Relaxed structures: HfTa3C4

In strained HfTa3C4, one C atom in 16 (next to 2 Hf and 4 Ta) was replaced by B, N or P. All runs used one cell of 32 atoms, in which the atoms and the lattice normal to the strained plane relaxed.

HfTa3C4 (R-3m), under +3% of biaxial strain in the (111) plane, relaxed in r2SCAN:
{"group": "R-3m", "cell": {"a": 6.574, "c": 7.632}, "sites": [["C", "3b", 0, 0, 0.5], ["C", "9d", 0, 0.5, 0.5], ["Hf", "3a", 0, 0, 0], ["Ta", "9e", 0, 0.5, 0]]}

B substituting for C (next to 2 Hf and 4 Ta) in HfTa3C4 (R-3m), under +3% of biaxial strain in the (111) plane, 1 in 16, relaxed in PBE:
{"group": "C2/m", "cell": {"a": 9.164, "b": 13.148, "c": 7.687, "beta": 124.07}, "sites": [["B", "2b", 0, 0.5, 0], ["C", "2a", 0, 0, 0], ["C", "4f", 0.25, 0.25, 0.5], ["C", "4g", 0, 0.2495, 0], ["C", "4i", 0.2493, 0, 0.4987], ["C", "8j", 0.124, 0.1253, 0.7496], ["C", "8j", 0.1256, 0.3748, 0.7495], ["Hf", "4h", 0, 0.2501, 0.5], ["Hf", "4i", 0.2461, 0, 0.9994], ["Ta", "2c", 0, 0, 0.5], ["Ta", "2d", 0, 0.5, 0.5], ["Ta", "4e", 0.25, 0.25, 0], ["Ta", "8j", 0.125, 0.375, 0.2495], ["Ta", "8j", 0.1258, 0.1257, 0.2515]]}

N substituting for C (next to 2 Hf and 4 Ta) in HfTa3C4 (R-3m), under +3% of biaxial strain in the (111) plane, 1 in 16, relaxed in PBE:
{"group": "C2/m", "cell": {"a": 9.134, "b": 13.148, "c": 7.656, "beta": 123.8}, "sites": [["C", "2a", 0, 0, 0], ["C", "4f", 0.25, 0.25, 0.5], ["C", "4g", 0, 0.2505, 0], ["C", "4i", 0.249, 0.5, 0.4981], ["C", "8j", 0.1239, 0.3752, 0.751], ["C", "8j", 0.1262, 0.1247, 0.7506], ["Hf", "4h", 0, 0.2497, 0.5], ["Hf", "4i", 0.2458, 0.5, 0.9999], ["N", "2b", 0, 0.5, 0], ["Ta", "2c", 0, 0, 0.5], ["Ta", "2d", 0, 0.5, 0.5], ["Ta", "4e", 0.25, 0.25, 0], ["Ta", "8j", 0.124, 0.1246, 0.249], ["Ta", "8j", 0.1309, 0.3693, 0.2614]]}

P substituting for C (next to 2 Hf and 4 Ta) in HfTa3C4 (R-3m), under +3% of biaxial strain in the (111) plane, 1 in 16, relaxed in PBE:
{"group": "C2/m", "cell": {"a": 9.194, "b": 13.148, "c": 7.779, "beta": 124.35}, "sites": [["C", "2a", 0, 0, 0], ["C", "4f", 0.25, 0.25, 0.5], ["C", "4g", 0, 0.2497, 0], ["C", "4i", 0.2498, 0, 0.4999], ["C", "8j", 0.1243, 0.1253, 0.7495], ["C", "8j", 0.125, 0.3749, 0.7501], ["Hf", "4h", 0, 0.2501, 0.5], ["Hf", "4i", 0.2351, 0, 0.9991], ["P", "2b", 0, 0.5, 0], ["Ta", "2c", 0, 0, 0.5], ["Ta", "2d", 0, 0.5, 0.5], ["Ta", "4e", 0.25, 0.25, 0], ["Ta", "8j", 0.1257, 0.127, 0.2529], ["Ta", "8j", 0.1351, 0.3655, 0.2673]]}

P substituting for C (next to 2 Hf and 4 Ta) in HfTa3C4 (R-3m), under +3% of biaxial strain in the (111) plane, 1 in 16, relaxed in r2SCAN:
{"group": "C2/m", "cell": {"a": 9.18, "b": 13.148, "c": 7.747, "beta": 124.22}, "sites": [["C", "2a", 0, 0, 0], ["C", "4f", 0.25, 0.25, 0.5], ["C", "4g", 0, 0.2496, 0], ["C", "4i", 0.2497, 0, 0.4995], ["C", "8j", 0.1241, 0.1253, 0.7496], ["C", "8j", 0.1253, 0.375, 0.75], ["Hf", "4h", 0, 0.2502, 0.5], ["Hf", "4i", 0.235, 0, 0.9992], ["P", "2b", 0, 0.5, 0], ["Ta", "2c", 0, 0, 0.5], ["Ta", "2d", 0, 0.5, 0.5], ["Ta", "4e", 0.25, 0.25, 0], ["Ta", "8j", 0.1259, 0.1276, 0.254], ["Ta", "8j", 0.1358, 0.3653, 0.2678]]}
